Relaxed structures: ZrSnS2Se2

One point defect at a time was put into ZrSnS2Se2: S vacancy (3-fold site); Se vacancy (next to 2 Sn and 1 Zr). The perfect cell has 24 atoms. Its lattice was held, and the atoms relaxed.

A neutral S vacancy (3-fold site) in ZrSnS2Se2 (Cc), 24-atom cell, relaxed in r2SCAN (VASP):
23
Lattice="-5.2985 -5.4695 -0.0093 -5.2985 5.4695 -0.0093 -0.0187 0 -10.5883" pbc="T T T"
Se -5.204 -3.089 -9.302
Se -7.71 -0.195 -9.275
Zr -7.807 2.36 -9.33
S -5.343 2.709 -9.171
Sn -4.98 -0.138 -9.12
Se -2.669 -2.568 -6.716
Zr -5.211 2.64 -6.668
S -7.994 -2.545 -6.553
Se -0.021 -0.009 -6.641
Sn -7.983 0.164 -6.548
S -5.476 0.156 -6.393
Se -2.753 0.127 -4.254
Zr -7.823 -2.522 -4.031
S -8.056 0.014 -3.975
Sn -5.368 5.391 -3.99
S -5.335 -2.918 -3.895
Se -5.29 2.743 -3.931
Sn -2.826 0.196 -1.717
Se -5.391 -0.111 -1.391
S -0.261 0.075 -1.415
Zr -5.166 -2.83 -1.304
Se -7.972 -2.662 -1.287
S -2.663 -2.38 -1.143

A neutral S vacancy (3-fold site) in ZrSnS2Se2 (Cc), 24-atom cell, relaxed in PBEsol (GPAW):
23
Lattice="-5.2071 -5.409 0.0117 -5.2071 5.409 0.0117 0.0233 0 -10.4027" pbc="T T T"
Zr -7.616 2.346 -9.156
Se -5.099 -3.143 -9.094
Se -7.613 -0.203 -9.111
S -5.154 2.588 -9.05
Sn -4.906 -0.262 -8.898
Se -2.567 -2.439 -6.598
Zr -5.04 2.616 -6.574
S -7.778 -2.478 -6.461
Se -0.071 -0.029 -6.537
Sn -7.854 0.242 -6.399
S -5.327 0.153 -6.227
Se -2.731 0.128 -4.176
Zr -7.63 -2.498 -3.971
Sn -5.278 5.24 -3.859
S -5.185 -2.93 -3.824
S -7.879 0.02 -3.842
Se -5.152 2.605 -3.836
Sn -2.799 0.312 -1.63
Zr -5.07 -2.808 -1.285
Se -5.359 -0.104 -1.315
S -0.243 0.07 -1.315
Se -7.803 -2.465 -1.237
S -2.625 -2.295 -1.115

A neutral Se vacancy (next to 2 Sn and 1 Zr) in ZrSnS2Se2 (Cc), 24-atom cell, relaxed in r2SCAN (VASP):
23
Lattice="-5.2985 -5.4695 -0.0093 -5.2985 5.4695 -0.0093 -0.0187 0 -10.5883" pbc="T T T"
Se -7.981 0.217 -9.495
Se -5.201 -2.899 -9.254
Sn -5.42 -0.268 -9.327
S -2.882 -0.004 -9.321
Zr -7.668 2.897 -9.34
S -5.231 2.623 -9.183
Se -2.431 -2.371 -6.664
S -5.647 -0.087 -6.676
Sn -8.297 0.315 -6.692
Zr -5.195 2.292 -6.688
S -2.766 2.823 -6.589
Zr -7.728 -2.587 -4.148
Se -2.552 0.042 -4.001
Se -5.223 2.617 -3.987
S -5.24 -3.039 -3.948
S -8.098 -0.115 -3.877
Sn -5.267 5.23 -3.546
Zr -5.101 -2.813 -1.401
Se -7.859 -2.627 -1.368
Se -5.401 -0.065 -1.43
S -2.621 -2.418 -1.305
Sn -2.769 0.217 -1.3
S -0.092 0.088 -1.121

A neutral Se vacancy (next to 2 Sn and 1 Zr) in ZrSnS2Se2 (Cc), 24-atom cell, relaxed in PBEsol (GPAW):
23
Lattice="-5.2071 -5.409 0.0117 -5.2071 5.409 0.0117 0.0233 0 -10.4027" pbc="T T T"
Se -7.897 0.211 -9.267
Zr -7.493 2.859 -9.187
Se -5.057 -2.951 -9.07
Sn -5.327 -0.314 -9.12
S -2.783 -0.018 -9.089
S -5.08 2.526 -9.07
Zr -5.045 2.273 -6.585
S -7.874 -2.505 -6.506
Se -2.321 -2.268 -6.528
S -5.471 -0.094 -6.475
Sn -8.08 0.375 -6.455
Zr -7.566 -2.568 -4.063
S -5.121 -3.062 -3.909
Se -2.597 0.066 -3.94
Se -5.098 2.483 -3.884
S -7.927 -0.117 -3.739
Sn -5.219 5.106 -3.471
Zr -4.987 -2.794 -1.393
Se -5.366 -0.074 -1.41
Se -7.702 -2.495 -1.303
S -2.549 -2.359 -1.315
Sn -2.747 0.294 -1.233
S -0.087 0.087 -1.066
